Relaxed structures: AlB2N3

Biaxial strain was applied to AlB2N3 in the (001) plane. Positive strain is tensile. Indices refer to the conventional cell of the ordered crystal (Cm). The atoms and the rest of the lattice relaxed, so that the only stress is the imposed one.

AlB2N3 (Cm), relaxed in LDA (SIESTA):
{"group": "Cm", "cell": {"a": 4.625, "b": 7.91, "c": 3.143, "beta": 114.02}, "sites": [["Al", "2a", 0.3976, 0, 0.1885], ["B", "4b", 0.3229, 0.3297, 0.9606], ["N", "2a", 0.1596, 0.5, 0.8537], ["N", "4b", 0.1472, 0.187, 0.0142]]}

AlB2N3 (Cm), -2.4% biaxial strain in the (001) plane, relaxed in rev-vdW-DF2 (VASP):
{"group": "Cm", "cell": {"a": 4.531, "b": 7.75, "c": 3.185, "beta": 109.41}, "sites": [["Al", "2a", 0.403, 0, 0.2034], ["B", "4b", 0.3205, 0.33, 0.9522], ["N", "2a", 0.1558, 0.5, 0.8257], ["N", "4b", 0.1487, 0.1869, 0.0292]]}

AlB2N3 (Cm), -2.4% biaxial strain in the (001) plane, relaxed in LDA (SIESTA):
{"group": "Cm", "cell": {"a": 4.519, "b": 7.718, "c": 3.136, "beta": 109.45}, "sites": [["Al", "2a", 0.4023, 0, 0.2042], ["B", "4b", 0.3205, 0.3303, 0.9512], ["N", "2a", 0.1547, 0.5, 0.827], ["N", "4b", 0.1497, 0.186, 0.0291]]}

AlB2N3 (Cm), -1.2% biaxial strain in the (001) plane, relaxed in rev-vdW-DF2 (VASP):
{"group": "Cm", "cell": {"a": 4.584, "b": 7.846, "c": 3.19, "beta": 111.74}, "sites": [["Al", "2a", 0.4008, 0, 0.196], ["B", "4b", 0.3215, 0.3297, 0.9563], ["N", "2a", 0.1576, 0.5, 0.8391], ["N", "4b", 0.1479, 0.1874, 0.0221]]}

AlB2N3 (Cm), -1.2% biaxial strain in the (001) plane, relaxed in LDA (SIESTA):
{"group": "Cm", "cell": {"a": 4.571, "b": 7.813, "c": 3.141, "beta": 111.95}, "sites": [["Al", "2a", 0.0998, 0.5, 0.8037], ["B", "4b", 0.1784, 0.17, 0.044], ["N", "2a", 0.3433, 0, 0.1589], ["N", "4b", 0.3513, 0.3135, 0.9787]]}

AlB2N3 (Cm), +1.2% biaxial strain in the (001) plane, relaxed in rev-vdW-DF2 (VASP):
{"group": "Cm", "cell": {"a": 4.695, "b": 8.036, "c": 3.193, "beta": 115.17}, "sites": [["Al", "2a", 0.1045, 0.5, 0.8181], ["B", "4b", 0.176, 0.1709, 0.0362], ["N", "2a", 0.3369, 0, 0.1393], ["N", "4b", 0.3547, 0.3117, 0.9891]]}

AlB2N3 (Cm), +1.2% biaxial strain in the (001) plane, relaxed in LDA (SIESTA):
{"group": "Cm", "cell": {"a": 4.682, "b": 8.003, "c": 3.143, "beta": 115.62}, "sites": [["Al", "2a", 0.3948, 0, 0.181], ["B", "4b", 0.3243, 0.3294, 0.9649], ["N", "2a", 0.1627, 0.5, 0.8637], ["N", "4b", 0.1456, 0.1875, 0.0087]]}

AlB2N3 (Cm), +2.4% biaxial strain in the (001) plane, relaxed in rev-vdW-DF2 (VASP):
{"group": "Cm", "cell": {"a": 4.751, "b": 8.132, "c": 3.191, "beta": 116.32}, "sites": [["Al", "2a", 0.3928, 0, 0.1755], ["B", "4b", 0.3252, 0.3287, 0.9668], ["N", "2a", 0.1659, 0.5, 0.8683], ["N", "4b", 0.1441, 0.1888, 0.0072]]}

AlB2N3 (Cm), +2.4% biaxial strain in the (001) plane, relaxed in LDA (SIESTA):
{"group": "Cm", "cell": {"a": 4.738, "b": 8.097, "c": 3.141, "beta": 116.87}, "sites": [["Al", "2a", 0.3921, 0, 0.1739], ["B", "4b", 0.3256, 0.3291, 0.9687], ["N", "2a", 0.1658, 0.5, 0.8716], ["N", "4b", 0.1441, 0.1879, 0.0045]]}

AlB2N3 (Cm), +2.4% biaxial strain in the (001) plane, other dimensions held, relaxed in rev-vdW-DF2 (VASP):
{"group": "Cm", "cell": {"a": 4.751, "b": 8.132, "c": 3.205, "beta": 114.16}, "sites": [["Al", "2a", 0.3933, 0, 0.1811], ["B", "4b", 0.3243, 0.3288, 0.9632], ["N", "2a", 0.1647, 0.5, 0.8599], ["N", "4b", 0.1453, 0.1887, 0.0123]]}

AlB2N3 (Cm), +2.4% biaxial strain in the (001) plane, other dimensions held, relaxed in LDA (SIESTA):
{"group": "Cm", "cell": {"a": 4.737, "b": 8.097, "c": 3.156, "beta": 114.53}, "sites": [["Al", "2a", 0.3928, 0, 0.1805], ["B", "4b", 0.3244, 0.3292, 0.9638], ["N", "2a", 0.1642, 0.5, 0.8618], ["N", "4b", 0.1457, 0.188, 0.011]]}
